Relaxed structures: IrNi7Ge2Si6

In IrNi7Ge2Si6, every Ni atom was replaced by Co, Ru, Pd or Pt. Each began in the structure of IrNi7Ge2Si6, and the atoms and the lattice relaxed within its symmetry.

IrPt7Ge2Si6 (Pm), held on the lattice of IrNi7Ge2Si6, relaxed in PBE:
{"group": "Pm", "cell": {"a": 5.277, "b": 3.398, "c": 11.526, "beta": 90.23}, "sites": [["Ge", "1a", 0.3327, 0, 0.4599], ["Ge", "1b", 0.6713, 0.5, 0.0388], ["Ir", "1b", 0.0144, 0.5, 0.9032], ["Pt", "1a", 0.4848, 0, 0.1577], ["Pt", "1a", 0.4905, 0, 0.6596], ["Pt", "1a", 0.9853, 0, 0.5954], ["Pt", "1a", 0.9947, 0, 0.0956], ["Pt", "1b", 0.005, 0.5, 0.4058], ["Pt", "1b", 0.511, 0.5, 0.8422], ["Pt", "1b", 0.516, 0.5, 0.3398], ["Si", "1a", 0.3205, 0, 0.9566], ["Si", "1a", 0.8307, 0, 0.2887], ["Si", "1a", 0.8365, 0, 0.7923], ["Si", "1b", 0.166, 0.5, 0.7115], ["Si", "1b", 0.1696, 0.5, 0.211], ["Si", "1b", 0.671, 0.5, 0.542]]}
